Relaxed structures: YSi

A uniaxial stress strained YSi along [100]. Positive strain is tensile. The atoms and the rest of the lattice relaxed, so that the only stress is the imposed one.

YSi (Cmcm), relaxed in OFR2 (VASP):
{"group": "Cmcm", "cell": {"a": 4.251, "b": 10.495, "c": 3.82}, "sites": [["Si", "4c", 0, 0.4237, 0.75], ["Y", "4c", 0, 0.1406, 0.75]]}

YSi (Cmcm), -1.6% uniaxial strain along [100], relaxed in r2SCAN (our DFT code):
{"group": "Cmcm", "cell": {"a": 4.218, "b": 10.593, "c": 3.859}, "sites": [["Si", "4c", 0, 0.4247, 0.75], ["Y", "4c", 0, 0.1408, 0.75]]}

YSi (Cmcm), -1.6% uniaxial strain along [100], relaxed in PBEsol (our DFT code):
{"group": "Cmcm", "cell": {"a": 4.168, "b": 10.486, "c": 3.826}, "sites": [["Si", "4c", 0, 0.4242, 0.75], ["Y", "4c", 0, 0.1409, 0.75]]}

YSi (Cmcm), -1.6% uniaxial strain along [100], relaxed in LDA (VASP):
{"group": "Cmcm", "cell": {"a": 4.141, "b": 10.409, "c": 3.802}, "sites": [["Si", "4c", 0, 0.4239, 0.75], ["Y", "4c", 0, 0.1409, 0.75]]}

YSi (Cmcm), -1.6% uniaxial strain along [100], relaxed in r2SCAN+D3(BJ)-ATM (our DFT code):
{"group": "Cmcm", "cell": {"a": 4.202, "b": 10.551, "c": 3.844}, "sites": [["Si", "4c", 0, 0.4247, 0.75], ["Y", "4c", 0, 0.141, 0.75]]}

YSi (Cmcm), -1.6% uniaxial strain along [100], relaxed in OFR2 (VASP):
{"group": "Cmcm", "cell": {"a": 4.183, "b": 10.524, "c": 3.841}, "sites": [["Si", "4c", 0, 0.424, 0.75], ["Y", "4c", 0, 0.1409, 0.75]]}

YSi (Cmcm), -1.6% uniaxial strain along [100], relaxed in HSE06 (our DFT code):
{"group": "Cmcm", "cell": {"a": 4.21, "b": 10.575, "c": 3.839}, "sites": [["Si", "4c", 0, 0.4246, 0.75], ["Y", "4c", 0, 0.1409, 0.75]]}

YSi (Cmcm), -0.8% uniaxial strain along [100], relaxed in r2SCAN (our DFT code):
{"group": "Cmcm", "cell": {"a": 4.252, "b": 10.578, "c": 3.848}, "sites": [["Si", "4c", 0, 0.4245, 0.75], ["Y", "4c", 0, 0.1407, 0.75]]}

YSi (Cmcm), -0.8% uniaxial strain along [100], relaxed in PBEsol (our DFT code):
{"group": "Cmcm", "cell": {"a": 4.202, "b": 10.472, "c": 3.815}, "sites": [["Si", "4c", 0, 0.424, 0.75], ["Y", "4c", 0, 0.1407, 0.75]]}

YSi (Cmcm), -0.8% uniaxial strain along [100], relaxed in LDA (VASP):
{"group": "Cmcm", "cell": {"a": 4.174, "b": 10.395, "c": 3.791}, "sites": [["Si", "4c", 0, 0.4236, 0.75], ["Y", "4c", 0, 0.1407, 0.75]]}

YSi (Cmcm), -0.8% uniaxial strain along [100], relaxed in r2SCAN+D3(BJ)-ATM (our DFT code):
{"group": "Cmcm", "cell": {"a": 4.236, "b": 10.537, "c": 3.834}, "sites": [["Si", "4c", 0, 0.4245, 0.75], ["Y", "4c", 0, 0.1409, 0.75]]}

YSi (Cmcm), -0.8% uniaxial strain along [100], relaxed in OFR2 (VASP):
{"group": "Cmcm", "cell": {"a": 4.217, "b": 10.51, "c": 3.83}, "sites": [["Si", "4c", 0, 0.4238, 0.75], ["Y", "4c", 0, 0.1407, 0.75]]}

YSi (Cmcm), -0.8% uniaxial strain along [100], relaxed in HSE06 (our DFT code):
{"group": "Cmcm", "cell": {"a": 4.244, "b": 10.561, "c": 3.828}, "sites": [["Si", "4c", 0, 0.4245, 0.75], ["Y", "4c", 0, 0.1407, 0.75]]}

YSi (Cmcm), +0.8% uniaxial strain along [100], relaxed in r2SCAN (our DFT code):
{"group": "Cmcm", "cell": {"a": 4.321, "b": 10.55, "c": 3.829}, "sites": [["Si", "4c", 0, 0.4242, 0.75], ["Y", "4c", 0, 0.1404, 0.75]]}

YSi (Cmcm), +0.8% uniaxial strain along [100], relaxed in PBEsol (our DFT code):
{"group": "Cmcm", "cell": {"a": 4.27, "b": 10.445, "c": 3.794}, "sites": [["Si", "4c", 0, 0.4236, 0.75], ["Y", "4c", 0, 0.1404, 0.75]]}

YSi (Cmcm), +0.8% uniaxial strain along [100], relaxed in LDA (VASP):
{"group": "Cmcm", "cell": {"a": 4.242, "b": 10.367, "c": 3.77}, "sites": [["Si", "4c", 0, 0.4233, 0.75], ["Y", "4c", 0, 0.1403, 0.75]]}

YSi (Cmcm), +0.8% uniaxial strain along [100], relaxed in r2SCAN+D3(BJ)-ATM (our DFT code):
{"group": "Cmcm", "cell": {"a": 4.304, "b": 10.509, "c": 3.814}, "sites": [["Si", "4c", 0, 0.4242, 0.75], ["Y", "4c", 0, 0.1406, 0.75]]}

YSi (Cmcm), +0.8% uniaxial strain along [100], relaxed in OFR2 (VASP):
{"group": "Cmcm", "cell": {"a": 4.285, "b": 10.481, "c": 3.81}, "sites": [["Si", "4c", 0, 0.4235, 0.75], ["Y", "4c", 0, 0.1404, 0.75]]}

YSi (Cmcm), +0.8% uniaxial strain along [100], relaxed in HSE06 (our DFT code):
{"group": "Cmcm", "cell": {"a": 4.312, "b": 10.531, "c": 3.81}, "sites": [["Si", "4c", 0, 0.424, 0.75], ["Y", "4c", 0, 0.1403, 0.75]]}

YSi (Cmcm), +1.6% uniaxial strain along [100], relaxed in r2SCAN (our DFT code):
{"group": "Cmcm", "cell": {"a": 4.355, "b": 10.536, "c": 3.82}, "sites": [["Si", "4c", 0, 0.4241, 0.75], ["Y", "4c", 0, 0.1403, 0.75]]}

YSi (Cmcm), +1.6% uniaxial strain along [100], relaxed in PBEsol (our DFT code):
{"group": "Cmcm", "cell": {"a": 4.304, "b": 10.432, "c": 3.784}, "sites": [["Si", "4c", 0, 0.4234, 0.75], ["Y", "4c", 0, 0.1402, 0.75]]}

YSi (Cmcm), +1.6% uniaxial strain along [100], relaxed in LDA (VASP):
{"group": "Cmcm", "cell": {"a": 4.275, "b": 10.354, "c": 3.76}, "sites": [["Si", "4c", 0, 0.4231, 0.75], ["Y", "4c", 0, 0.1401, 0.75]]}

YSi (Cmcm), +1.6% uniaxial strain along [100], relaxed in r2SCAN+D3(BJ)-ATM (our DFT code):
{"group": "Cmcm", "cell": {"a": 4.338, "b": 10.496, "c": 3.805}, "sites": [["Si", "4c", 0, 0.424, 0.75], ["Y", "4c", 0, 0.1404, 0.75]]}

YSi (Cmcm), +1.6% uniaxial strain along [100], relaxed in OFR2 (VASP):
{"group": "Cmcm", "cell": {"a": 4.319, "b": 10.468, "c": 3.8}, "sites": [["Si", "4c", 0, 0.4233, 0.75], ["Y", "4c", 0, 0.1403, 0.75]]}

YSi (Cmcm), +1.6% uniaxial strain along [100], relaxed in HSE06 (our DFT code):
{"group": "Cmcm", "cell": {"a": 4.347, "b": 10.516, "c": 3.801}, "sites": [["Si", "4c", 0, 0.4238, 0.75], ["Y", "4c", 0, 0.1401, 0.75]]}

YSi (Cmcm), +1.6% uniaxial strain along [100], other dimensions held, relaxed in r2SCAN (our DFT code):
{"group": "Cmcm", "cell": {"a": 4.355, "b": 10.564, "c": 3.838}, "sites": [["Si", "4c", 0, 0.4241, 0.75], ["Y", "4c", 0, 0.1402, 0.75]]}

YSi (Cmcm), +1.6% uniaxial strain along [100], other dimensions held, relaxed in PBEsol (our DFT code):
{"group": "Cmcm", "cell": {"a": 4.304, "b": 10.458, "c": 3.804}, "sites": [["Si", "4c", 0, 0.4235, 0.75], ["Y", "4c", 0, 0.1401, 0.75]]}

YSi (Cmcm), +1.6% uniaxial strain along [100], other dimensions held, relaxed in LDA (VASP):
{"group": "Cmcm", "cell": {"a": 4.275, "b": 10.382, "c": 3.78}, "sites": [["Si", "4c", 0, 0.4231, 0.75], ["Y", "4c", 0, 0.14, 0.75]]}

YSi (Cmcm), +1.6% uniaxial strain along [100], other dimensions held, relaxed in r2SCAN+D3(BJ)-ATM (our DFT code):
{"group": "Cmcm", "cell": {"a": 4.338, "b": 10.522, "c": 3.824}, "sites": [["Si", "4c", 0, 0.4241, 0.75], ["Y", "4c", 0, 0.1404, 0.75]]}

YSi (Cmcm), +1.6% uniaxial strain along [100], other dimensions held, relaxed in OFR2 (VASP):
{"group": "Cmcm", "cell": {"a": 4.319, "b": 10.495, "c": 3.821}, "sites": [["Si", "4c", 0, 0.4234, 0.75], ["Y", "4c", 0, 0.1402, 0.75]]}

YSi (Cmcm), +1.6% uniaxial strain along [100], other dimensions held, relaxed in HSE06 (our DFT code):
{"group": "Cmcm", "cell": {"a": 4.347, "b": 10.545, "c": 3.819}, "sites": [["Si", "4c", 0, 0.4239, 0.75], ["Y", "4c", 0, 0.1401, 0.75]]}
